Relaxed structures: SrCaRu2Ge2

In SrCaRu2Ge2, every Ca atom was replaced by Sc, Y or La. Each began in the structure of SrCaRu2Ge2, and the atoms and the lattice relaxed within its symmetry.

SrCaRu2Ge2 (P4mm), relaxed in AM05 (VASP):
{"group": "P4mm", "cell": {"a": 4.311, "c": 6.966}, "sites": [["Ca", "1b", 0.5, 0.5, 0.3726], ["Ge", "1a", 0, 0, 0.4971], ["Ge", "1b", 0.5, 0.5, 0.8421], ["Ru", "2c", 0, 0.5, 0.6675], ["Sr", "1a", 0, 0, 0.9961]]}

SrCaRu2Ge2 (P4mm), relaxed in LAK (VASP):
{"group": "P4mm", "cell": {"a": 4.426, "c": 6.981}, "sites": [["Ca", "1b", 0.5, 0.5, 0.3731], ["Ge", "1a", 0, 0, 0.5003], ["Ge", "1b", 0.5, 0.5, 0.8395], ["Ru", "2c", 0, 0.5, 0.6667], ["Sr", "1a", 0, 0, 0.9965]]}

SrScRu2Ge2 (P4mm), relaxed in PBEsol (our DFT code):
{"group": "P4mm", "cell": {"a": 4.214, "c": 6.977}, "sites": [["Ge", "1a", 0, 0, 0.4683], ["Ge", "1b", 0.5, 0.5, 0.8454], ["Ru", "2c", 0, 0.5, 0.6543], ["Sc", "1b", 0.5, 0.5, 0.4115], ["Sr", "1a", 0, 0, 0.0091]]}

SrScRu2Ge2 (P4mm), relaxed in AM05 (VASP):
{"group": "P4mm", "cell": {"a": 4.208, "c": 7.025}, "sites": [["Ge", "1a", 0, 0, 0.4693], ["Ge", "1b", 0.5, 0.5, 0.8429], ["Ru", "2c", 0, 0.5, 0.6544], ["Sc", "1b", 0.5, 0.5, 0.4124], ["Sr", "1a", 0, 0, 0.0095]]}

SrScRu2Ge2 (P4mm), relaxed in LAK (VASP):
{"group": "P4mm", "cell": {"a": 4.324, "c": 6.963}, "sites": [["Ge", "1a", 0, 0, 0.4735], ["Ge", "1b", 0.5, 0.5, 0.8467], ["Ru", "2c", 0, 0.5, 0.6535], ["Sc", "1b", 0.5, 0.5, 0.409], ["Sr", "1a", 0, 0, 0.0068]]}

SrScRu2Ge2 (P4mm), relaxed in MS0 (VASP):
{"group": "P4mm", "cell": {"a": 4.235, "c": 7.078}, "sites": [["Ge", "1a", 0, 0, 0.4759], ["Ge", "1b", 0.5, 0.5, 0.8368], ["Ru", "2c", 0, 0.5, 0.6548], ["Sc", "1b", 0.5, 0.5, 0.4101], ["Sr", "1a", 0, 0, 0.0106]]}

SrYRu2Ge2 (P4mm), relaxed in PBEsol (our DFT code):
{"group": "P4mm", "cell": {"a": 4.271, "c": 6.977}, "sites": [["Ge", "1a", 0, 0, 0.481], ["Ge", "1b", 0.5, 0.5, 0.8475], ["Ru", "2c", 0, 0.5, 0.6622], ["Sr", "1a", 0, 0, 0.0039], ["Y", "1b", 0.5, 0.5, 0.3861]]}

SrYRu2Ge2 (P4mm), relaxed in AM05 (VASP):
{"group": "P4mm", "cell": {"a": 4.263, "c": 7.04}, "sites": [["Ge", "1a", 0, 0, 0.4821], ["Ge", "1b", 0.5, 0.5, 0.8444], ["Ru", "2c", 0, 0.5, 0.6619], ["Sr", "1a", 0, 0, 0.0044], ["Y", "1b", 0.5, 0.5, 0.3882]]}

SrYRu2Ge2 (P4mm), relaxed in LAK (VASP):
{"group": "P4mm", "cell": {"a": 4.386, "c": 6.988}, "sites": [["Ge", "1a", 0, 0, 0.4857], ["Ge", "1b", 0.5, 0.5, 0.8472], ["Ru", "2c", 0, 0.5, 0.6621], ["Sr", "1a", 0, 0, 0.0016], ["Y", "1b", 0.5, 0.5, 0.3842]]}

SrYRu2Ge2 (P4mm), relaxed in MS0 (VASP):
{"group": "P4mm", "cell": {"a": 4.282, "c": 7.136}, "sites": [["Ge", "1a", 0, 0, 0.4875], ["Ge", "1b", 0.5, 0.5, 0.8376], ["Ru", "2c", 0, 0.5, 0.6616], ["Sr", "1a", 0, 0, 0.0043], ["Y", "1b", 0.5, 0.5, 0.3902]]}

SrLaRu2Ge2 (P4mm), relaxed in AM05 (VASP):
{"group": "P4mm", "cell": {"a": 4.308, "c": 7.137}, "sites": [["Ge", "1a", 0, 0, 0.4943], ["Ge", "1b", 0.5, 0.5, 0.8425], ["La", "1b", 0.5, 0.5, 0.3741], ["Ru", "2c", 0, 0.5, 0.6672], ["Sr", "1a", 0, 0, 0.9976]]}

SrLaRu2Ge2 (P4mm), relaxed in LAK (VASP):
{"group": "P4mm", "cell": {"a": 4.426, "c": 7.224}, "sites": [["Ge", "1a", 0, 0, 0.4972], ["Ge", "1b", 0.5, 0.5, 0.842], ["La", "1b", 0.5, 0.5, 0.373], ["Ru", "2c", 0, 0.5, 0.6687], ["Sr", "1a", 0, 0, 0.9931]]}

SrLaRu2Ge2 (P4mm), relaxed in MS0 (VASP):
{"group": "P4mm", "cell": {"a": 4.319, "c": 7.263}, "sites": [["Ge", "1a", 0, 0, 0.496], ["Ge", "1b", 0.5, 0.5, 0.8399], ["La", "1b", 0.5, 0.5, 0.3792], ["Ru", "2c", 0, 0.5, 0.6661], ["Sr", "1a", 0, 0, 0.9955]]}

SrYRu2Ge2 (P4mm), held on the lattice of SrCaRu2Ge2, relaxed in r2SCAN (our DFT code):
{"group": "P4mm", "cell": {"a": 4.351, "c": 6.961}, "sites": [["Ge", "1a", 0, 0, 0.4833], ["Ge", "1b", 0.5, 0.5, 0.8457], ["Ru", "2c", 0, 0.5, 0.6617], ["Sr", "1a", 0, 0, 0.0007], ["Y", "1b", 0.5, 0.5, 0.3898]]}

SrYRu2Ge2 (P4mm), held on the lattice of SrCaRu2Ge2, relaxed in PBEsol (our DFT code):
{"group": "P4mm", "cell": {"a": 4.314, "c": 6.917}, "sites": [["Ge", "1a", 0, 0, 0.482], ["Ge", "1b", 0.5, 0.5, 0.8478], ["Ru", "2c", 0, 0.5, 0.6623], ["Sr", "1a", 0, 0, 0.0021], ["Y", "1b", 0.5, 0.5, 0.3865]]}

SrYRu2Ge2 (P4mm), held on the lattice of SrCaRu2Ge2, relaxed in AM05 (VASP):
{"group": "P4mm", "cell": {"a": 4.311, "c": 6.966}, "sites": [["Ge", "1a", 0, 0, 0.4832], ["Ge", "1b", 0.5, 0.5, 0.8449], ["Ru", "2c", 0, 0.5, 0.662], ["Sr", "1a", 0, 0, 0.0024], ["Y", "1b", 0.5, 0.5, 0.3884]]}

SrYRu2Ge2 (P4mm), held on the lattice of SrCaRu2Ge2, relaxed in LAK (VASP):
{"group": "P4mm", "cell": {"a": 4.426, "c": 6.983}, "sites": [["Ge", "1a", 0, 0, 0.4865], ["Ge", "1b", 0.5, 0.5, 0.8467], ["Ru", "2c", 0, 0.5, 0.6618], ["Sr", "1a", 0, 0, 0.9998], ["Y", "1b", 0.5, 0.5, 0.3862]]}

SrYRu2Ge2 (P4mm), held on the lattice of SrCaRu2Ge2, relaxed in MS0 (VASP):
{"group": "P4mm", "cell": {"a": 4.33, "c": 7.037}, "sites": [["Ge", "1a", 0, 0, 0.4878], ["Ge", "1b", 0.5, 0.5, 0.845], ["Ru", "2c", 0, 0.5, 0.661], ["Sr", "1a", 0, 0, 0.0001], ["Y", "1b", 0.5, 0.5, 0.388]]}
